Relaxed structures: ZnTiO3

In ZnTiO3, one Zn atom in 8 was replaced by Be, Na or Re. All runs used one cell of 40 atoms, in which the atoms and the lattice relaxed.

Be substituting for Zn in ZnTiO3 (R-3), 1 in 8, relaxed in r2SCAN:
{"group": "R3", "cell": {"a": 10.08, "c": 13.947}, "sites": [["Be", "3a", 0, 0, 0.9122], ["O", "9b", 0.0062, 0.3229, 0.0765], ["O", "9b", 0.0072, 0.8476, 0.7386], ["O", "9b", 0.0095, 0.8226, 0.0801], ["O", "9b", 0.0193, 0.6736, 0.5853], ["O", "9b", 0.0219, 0.1795, 0.5847], ["O", "9b", 0.1608, 0.011, 0.253], ["O", "9b", 0.1608, 0.0047, 0.9228], ["O", "9b", 0.1752, 0.6841, 0.0769], ["Ti", "3a", 0, 0, 0.3538], ["Ti", "3a", 0, 0, 0.6476], ["Ti", "9b", 0.0007, 0.5006, 0.6455], ["Ti", "9b", 0.0016, 0.5032, 0.3529], ["Zn", "3a", 0, 0, 0.1411], ["Zn", "9b", 0.1669, 0.8315, 0.1918], ["Zn", "9b", 0.17, 0.3415, 0.4737]]}

Be substituting for Zn in ZnTiO3 (R-3), 1 in 8, relaxed in PBEsol:
{"group": "R3", "cell": {"a": 10.06, "c": 13.891}, "sites": [["Be", "3a", 0, 0, 0.9119], ["O", "9b", 0.0064, 0.323, 0.0765], ["O", "9b", 0.0071, 0.8478, 0.7389], ["O", "9b", 0.0096, 0.8227, 0.0801], ["O", "9b", 0.0194, 0.6737, 0.5852], ["O", "9b", 0.0219, 0.1795, 0.5847], ["O", "9b", 0.1605, 0.0108, 0.2529], ["O", "9b", 0.1613, 0.0049, 0.9227], ["O", "9b", 0.175, 0.6841, 0.0769], ["Ti", "3a", 0, 0, 0.3535], ["Ti", "3a", 0, 0, 0.6479], ["Ti", "9b", 0.0006, 0.5003, 0.6457], ["Ti", "9b", 0.0016, 0.5033, 0.3527], ["Zn", "3a", 0, 0, 0.1407], ["Zn", "9b", 0.1669, 0.8314, 0.192], ["Zn", "9b", 0.1698, 0.3413, 0.4737]]}

Be substituting for Zn in ZnTiO3 (R-3), 1 in 8, relaxed in r2SCAN+rVV10:
{"group": "R3", "cell": {"a": 10.061, "c": 13.875}, "sites": [["Be", "3a", 0, 0, 0.9105], ["O", "9b", 0.0066, 0.323, 0.0766], ["O", "9b", 0.0074, 0.848, 0.7394], ["O", "9b", 0.0096, 0.8228, 0.0802], ["O", "9b", 0.0193, 0.6739, 0.5852], ["O", "9b", 0.0218, 0.1795, 0.5848], ["O", "9b", 0.1606, 0.0108, 0.2528], ["O", "9b", 0.1611, 0.0049, 0.9222], ["O", "9b", 0.1749, 0.6839, 0.0771], ["Ti", "3a", 0, 0, 0.3538], ["Ti", "3a", 0, 0, 0.6479], ["Ti", "9b", 0.0008, 0.5005, 0.6454], ["Ti", "9b", 0.0016, 0.5033, 0.3529], ["Zn", "3a", 0, 0, 0.1409], ["Zn", "9b", 0.167, 0.8315, 0.192], ["Zn", "9b", 0.1697, 0.3412, 0.4737]]}

Na substituting for Zn in ZnTiO3 (R-3), 1 in 8, relaxed in r2SCAN:
{"group": "R3", "cell": {"a": 10.166, "c": 13.952}, "sites": [["Na", "3a", 0, 0, 0.8609], ["O", "9b", 0.0075, 0.8461, 0.7402], ["O", "9b", 0.0085, 0.8251, 0.0775], ["O", "9b", 0.009, 0.3243, 0.0821], ["O", "9b", 0.0166, 0.1727, 0.5871], ["O", "9b", 0.0195, 0.6733, 0.5851], ["O", "9b", 0.1416, 0.4653, 0.5893], ["O", "9b", 0.1554, 0.0076, 0.2554], ["O", "9b", 0.175, 0.1571, 0.4132], ["Ti", "3a", 0, 0, 0.356], ["Ti", "3a", 0, 0, 0.6476], ["Ti", "9b", 0.1646, 0.3335, 0.6874], ["Ti", "9b", 0.1663, 0.3341, 0.9791], ["Zn", "3a", 0, 0, 0.1414], ["Zn", "9b", 0.1668, 0.334, 0.1937], ["Zn", "9b", 0.1671, 0.8309, 0.4747]]}

Na substituting for Zn in ZnTiO3 (R-3), 1 in 8, relaxed in PBEsol:
{"group": "R3", "cell": {"a": 10.146, "c": 13.906}, "sites": [["Na", "3a", 0, 0, 0.8618], ["O", "9b", 0.0069, 0.8459, 0.7399], ["O", "9b", 0.0085, 0.8253, 0.0774], ["O", "9b", 0.0091, 0.3242, 0.0822], ["O", "9b", 0.0166, 0.1728, 0.5869], ["O", "9b", 0.0196, 0.6733, 0.585], ["O", "9b", 0.1409, 0.4645, 0.5892], ["O", "9b", 0.1551, 0.0074, 0.2554], ["O", "9b", 0.1752, 0.1571, 0.4133], ["Ti", "3a", 0, 0, 0.3559], ["Ti", "3a", 0, 0, 0.6477], ["Ti", "9b", 0.1646, 0.3334, 0.6872], ["Ti", "9b", 0.1663, 0.3343, 0.9794], ["Zn", "3a", 0, 0, 0.1414], ["Zn", "9b", 0.1668, 0.3339, 0.1939], ["Zn", "9b", 0.167, 0.8311, 0.4746]]}

Na substituting for Zn in ZnTiO3 (R-3), 1 in 8, relaxed in r2SCAN+rVV10:
{"group": "R3", "cell": {"a": 10.145, "c": 13.886}, "sites": [["Na", "3a", 0, 0, 0.861], ["O", "9b", 0.0075, 0.8463, 0.7405], ["O", "9b", 0.0086, 0.8253, 0.0777], ["O", "9b", 0.0089, 0.3516, 0.7489], ["O", "9b", 0.0166, 0.1729, 0.5869], ["O", "9b", 0.0194, 0.6736, 0.585], ["O", "9b", 0.1419, 0.4656, 0.5889], ["O", "9b", 0.1552, 0.0074, 0.2552], ["O", "9b", 0.1751, 0.1574, 0.4134], ["Ti", "3a", 0, 0, 0.3561], ["Ti", "3a", 0, 0, 0.6478], ["Ti", "9b", 0.1646, 0.3334, 0.6874], ["Ti", "9b", 0.1663, 0.334, 0.979], ["Zn", "3a", 0, 0, 0.1414], ["Zn", "9b", 0.1668, 0.334, 0.1937], ["Zn", "9b", 0.1672, 0.831, 0.4746]]}

Re substituting for Zn in ZnTiO3 (R-3), 1 in 8, spin-polarized, relaxed in r2SCAN:
{"group": "R3", "cell": {"a": 10.2, "c": 13.768}, "sites": [["O", "9b", 0.0064, 0.3229, 0.0777], ["O", "9b", 0.0081, 0.8417, 0.7536], ["O", "9b", 0.0112, 0.826, 0.0781], ["O", "9b", 0.0146, 0.6747, 0.59], ["O", "9b", 0.0199, 0.1767, 0.5894], ["O", "9b", 0.1593, 0.0109, 0.253], ["O", "9b", 0.1646, 0.4894, 0.5844], ["O", "9b", 0.1751, 0.1514, 0.4123], ["Re", "3a", 0, 0, 0.8417], ["Ti", "3a", 0, 0, 0.3506], ["Ti", "3a", 0, 0, 0.6547], ["Ti", "9b", 0.0009, 0.5009, 0.6462], ["Ti", "9b", 0.1668, 0.8307, 0.6856], ["Zn", "3a", 0, 0, 0.1369], ["Zn", "9b", 0.0002, 0.4987, 0.8621], ["Zn", "9b", 0.0165, 0.506, 0.1395]]}

Re substituting for Zn in ZnTiO3 (R-3), 1 in 8, spin-polarized, relaxed in PBEsol:
{"group": "R3", "cell": {"a": 10.174, "c": 13.704}, "sites": [["O", "9b", 0.0061, 0.3229, 0.0775], ["O", "9b", 0.0091, 0.8421, 0.7552], ["O", "9b", 0.0117, 0.8264, 0.0778], ["O", "9b", 0.0142, 0.675, 0.5899], ["O", "9b", 0.0194, 0.176, 0.5896], ["O", "9b", 0.1595, 0.0111, 0.2526], ["O", "9b", 0.1656, 0.4894, 0.5842], ["O", "9b", 0.1755, 0.1511, 0.4122], ["Re", "3a", 0, 0, 0.8425], ["Ti", "3a", 0, 0, 0.3498], ["Ti", "3a", 0, 0, 0.6558], ["Ti", "9b", 0.0019, 0.5017, 0.6459], ["Ti", "9b", 0.1659, 0.8311, 0.6858], ["Zn", "3a", 0, 0, 0.1365], ["Zn", "9b", 0.0003, 0.4984, 0.8618], ["Zn", "9b", 0.0174, 0.5064, 0.1394]]}

Re substituting for Zn in ZnTiO3 (R-3), 1 in 8, spin-polarized, relaxed in r2SCAN+rVV10:
{"group": "R3", "cell": {"a": 10.181, "c": 13.706}, "sites": [["O", "9b", 0.0065, 0.323, 0.078], ["O", "9b", 0.0079, 0.8413, 0.7538], ["O", "9b", 0.0115, 0.8263, 0.0782], ["O", "9b", 0.0146, 0.6749, 0.5897], ["O", "9b", 0.0197, 0.1767, 0.5893], ["O", "9b", 0.1591, 0.0108, 0.2528], ["O", "9b", 0.1645, 0.489, 0.5843], ["O", "9b", 0.1753, 0.1514, 0.4126], ["Re", "3a", 0, 0, 0.8419], ["Ti", "3a", 0, 0, 0.3505], ["Ti", "3a", 0, 0, 0.6548], ["Ti", "9b", 0.0009, 0.5009, 0.6461], ["Ti", "9b", 0.1668, 0.8308, 0.6857], ["Zn", "3a", 0, 0, 0.1369], ["Zn", "9b", 0.0001, 0.4986, 0.8621], ["Zn", "9b", 0.0166, 0.5062, 0.1394]]}
